Monoclinic Cs6TiVO7 from first principles

The starting structure is that of K6Ti2O7 (Pc), with the Ti on one of its sites replaced by V, and K replaced by Cs.

VASP relaxed the atoms and the lattice in PBE+U, with PBE PAW potentials (O, Ti_pv, V_pv, Cs_sv), a 520 eV cutoff, Gaussian smearing of 0.05 eV, U = 3.25 eV on V d and 4×2×2 k-points along the computed cell's own vectors. r2SCAN was run once at that geometry, with no U, from the same starting spins. The spins are collinear and spin–orbit coupling is left out, so no moment has an orbital part. An atom's moment is the part within a sphere round it, so the atoms' moments needn't add up to the cell's. In a test, such moments on V to Ni lay typically 0.2 to 0.4 μB from measured ordered moments. In a test, a search of spin orders like the one below ended with antiparallel spins for three in four known antiferromagnets, and with parallel ones for seven in eight ferromagnets.

Computing times, on virtual CPUs of a shared server
Method | k-points | Work | Runs | Total CPU time
PBE+U (VASP) | 4×2×2 | 1 cell of 30 atoms, relaxed | 4 | 6 h
r2SCAN (VASP) | 4×2×2 | 1 cell of 30 atoms, fixed geometry | 1 | 2.9 h
A total includes any relaxation, mostly from another method's geometry, and further runs for band edges, spin states, other properties or references, whose cells and meshes can differ.

The PBE+U formation energy is against the pure elements, each relaxed by the same method but with no U on V. It includes the fitted corrections of Wang et al. (2021) that the Materials Project uses: −0.687 eV for each O and −1.700 eV for each V. In a test on known compounds, such values lay typically 0.05 eV per atom from measured enthalpies, and over 0.18 in one case of ten. It doesn't show whether the crystal is stable against other compounds.

The crystal is monoclinic (Pc). Its 30-atom cell in POSCAR format:
Cs6TiVO7
1.0
7.3088 0 -0.0567
0 10.0693 0
-7.0136 0 10.2749
O Ti V Cs
14 2 2 12
Direct
0.2258 0.9129 0.4794
0.8058 0.536 0.7873
0.564 0.3381 0.5729
0.2258 0.0871 0.9794
0.0449 0.162 0.1414
0.8058 0.464 0.2873
0.8113 0.9661 0.9309
0.8105 0.2495 0.8583
0.8105 0.7505 0.3583
0.3851 0.4153 0.7306
0.3851 0.5847 0.2306
0.564 0.6619 0.0729
0.0449 0.838 0.6414
0.8113 0.0339 0.4309
0.6353 0.6143 0.2341
0.6353 0.3857 0.7341
0.9898 0.115 0.9859
0.9898 0.885 0.4859
0.3607 0.105 0.7819
0.3607 0.895 0.2819
0.1032 0.2202 0.4067
0.2666 0.5995 0.4394
0.2666 0.4005 0.9394
0.9074 0.4614 0.0817
0.9074 0.5386 0.5817
0.1032 0.7798 0.9067
0.5164 0.7217 0.8141
0.7186 0.0402 0.6382
0.7186 0.9598 0.1382
0.5164 0.2783 0.3141

Spin moments in μB, in the same order of atoms:
PBE+U: −0.03 0.00 0.00 −0.03 −0.02 0.00 0.01 0.00 0.00 0.00 0.00 0.00 −0.02 0.01 0.01 0.01 0.95 0.95 0.00 0.00 0.00 0.00 0.00 0.00 0.00 0.00 0.00 0.00 0.00 0.00
r2SCAN: −0.03 0.00 0.00 −0.03 −0.02 0.00 0.02 0.00 0.00 0.00 0.00 0.00 −0.02 0.02 0.02 0.02 0.90 0.90 0.00 0.00 0.00 0.00 0.00 0.00 0.00 0.00 0.00 0.00 0.00 0.00

Net spin moment of the 30-atom cell: PBE+U gives 2.00 μB, r2SCAN gives 2.01 μB
Formation energy: PBE+U gives −2.293 eV/atom
Volume: PBE+U gives 25.07 Å³ per atom

In PBE+U the state given has parallel spins, and a gap at the computed k-points. Its spins started with sizes of 0.6 μB on Ti and 3 μB on V. The crystal was first relaxed from a start with parallel spins, and one other pattern of signs was then tried at that geometry. The first state is the one given. The other had antiparallel spins that cancel, and lay within 1 meV per atom of V of it, above or below. So small a difference leaves the true order open. The relaxation kept the symmetry of the atoms and their starting spins. Any distortions of under 0.02 Å were then averaged out.